Relaxed structures: H2CdO2

Biaxial strain was applied to H2CdO2 in the (0001) plane. Positive strain is tensile. Indices refer to the conventional cell of the ordered crystal (P-3m1). The atoms and the rest of the lattice relaxed, so that the only stress is the imposed one.

H2CdO2 (P-3m1), relaxed in PBEsol+D3 (SIESTA):
{"group": "P-3m1", "cell": {"a": 3.511, "c": 4.319}, "sites": [["Cd", "1a", 0, 0, 0], ["H", "2d", "1/3", "2/3", 0.4805], ["O", "2d", "1/3", "2/3", 0.2506]]}

H2CdO2 (P-3m1), -1% biaxial strain in the (0001) plane, relaxed in PBE+D3(BJ) (Quantum ESPRESSO):
{"group": "P-3m1", "cell": {"a": 3.506, "c": 4.614}, "sites": [["Cd", "1a", 0, 0, 0], ["H", "2d", "1/3", "2/3", 0.4529], ["O", "2d", "1/3", "2/3", 0.2429]]}

H2CdO2 (P-3m1), -1% biaxial strain in the (0001) plane, relaxed in PBEsol+D3 (SIESTA):
{"group": "P-3m1", "cell": {"a": 3.476, "c": 4.362}, "sites": [["Cd", "1a", 0, 0, 0], ["H", "2d", "1/3", "2/3", 0.48], ["O", "2d", "1/3", "2/3", 0.2524]]}

H2CdO2 (P-3m1), +1% biaxial strain in the (0001) plane, relaxed in PBEsol+D3 (SIESTA):
{"group": "P-3m1", "cell": {"a": 3.546, "c": 4.275}, "sites": [["Cd", "1a", 0, 0, 0], ["H", "2d", "1/3", "2/3", 0.4811], ["O", "2d", "1/3", "2/3", 0.2488]]}

H2CdO2 (P-3m1), +2% biaxial strain in the (0001) plane, relaxed in PBE+D3(BJ) (Quantum ESPRESSO) (doubtful):
{"group": "P-3m1", "cell": {"a": 3.612, "c": 4.497}, "sites": [["Cd", "1a", 0, 0, 0], ["H", "2d", "1/3", "2/3", 0.4533], ["O", "2d", "1/3", "2/3", 0.2378]]}

H2CdO2 (P-3m1), +2% biaxial strain in the (0001) plane, relaxed in PBEsol+D3 (SIESTA):
{"group": "P-3m1", "cell": {"a": 3.582, "c": 4.227}, "sites": [["Cd", "1a", 0, 0, 0], ["H", "2d", "1/3", "2/3", 0.4821], ["O", "2d", "1/3", "2/3", 0.2471]]}

H2CdO2 (P-3m1), +2% biaxial strain in the (0001) plane, other dimensions held, relaxed in PBE+D3(BJ) (Quantum ESPRESSO) (doubtful):
{"group": "P-3m1", "cell": {"a": 3.612, "c": 4.576}, "sites": [["Cd", "1a", 0, 0, 0], ["H", "2d", "1/3", "2/3", 0.4471], ["O", "2d", "1/3", "2/3", 0.2352]]}

H2CdO2 (P-3m1), +2% biaxial strain in the (0001) plane, other dimensions held, relaxed in PBEsol+D3 (SIESTA):
{"group": "P-3m1", "cell": {"a": 3.582, "c": 4.318}, "sites": [["Cd", "1a", 0, 0, 0], ["H", "2d", "1/3", "2/3", 0.4747], ["O", "2d", "1/3", "2/3", 0.2446]]}
